Tetragonal FeCu8 from first principles

This crystal was built from CrAu8 (I4/mmm) by replacing Cr by Fe, then replacing Au by Cu.

PBEsol: plane-wave DFT (VASP), gave the structure
SevenNet-0: machine-learned potential, relaxed for itself
r2SCAN: meta-GGA DFT (GPAW), at the PBEsol geometry

Computing times, on virtual CPUs of a shared AMD EPYC server
Method | k-points | One run
PBEsol (VASP) | 8×8×8 | not given
r2SCAN (GPAW) | 8×8×8 | 4.1 min on 8 CPUs
OFR2 (VASP) | 8×8×8 | not given
SevenNet-0 | n/a | under 1 s on 1 CPU
PBEsol+DMFT (w2dynamics) | 10×10×10 | not given
One run is the wall time to compute the 9-atom cell from scratch, at fixed geometry with those k-points, plus any analysis of its bands, orbitals and charges, which differs between methods. DMFT's k-points and times are for primitive cells, which can have fewer atoms, and one run covers its bands and all the iterations of its loop.

The density of states is a broadened average over interpolated bands, and can be 20% or more from the value at the Fermi level itself. The spins were started parallel, and another order may lie lower.

Formation energy (eV/atom): PBEsol gives 0.092, SevenNet-0 gives 0.090
Spin moment per atom (μB): PBEsol gives 0.31, r2SCAN gives 0.35
Volume per atom (Å³): PBEsol gives 11.41, SevenNet-0 gives 11.76
Bulk modulus (GPa): SevenNet-0 gives 132
Density of states at E_F (states/eV per atom): PBEsol gives 0.66, r2SCAN gives 0.53

It has no band gap in PBEsol, and the states at the Fermi level are mainly Fe d and Cu d. Dynamical mean-field theory (PBEsol+DMFT in w2dynamics; U = 6.6 eV and J = 0.82 eV on Fe d) describes the paramagnet at 600 K. Such results depend on U and J. The paramagnet is a metal whose carriers scatter strongly off the large moments of Fe, so no mass enhancement is given. It has unscreened d moments of up to 2.4 μB.

At 0 K, SevenNet-0 finds no imaginary vibration in a supercell of 72 atoms. In PBEsol it is unstable against its elements.

The crystal is tetragonal (I4/mmm). Its primitive cell in POSCAR format:
FeCu8
1.0
-3.8032 3.8032 1.7742
3.8032 -3.8032 1.7742
3.8032 3.8032 -1.7742
Fe Cu
1 8
Direct
0 0 0
0.334 0.334 0.6679
0.666 0.666 0.3321
0.334 0.666 0
0.666 0.334 0
0 0.333 0.333
0 0.667 0.667
0.333 0 0.333
0.667 0 0.667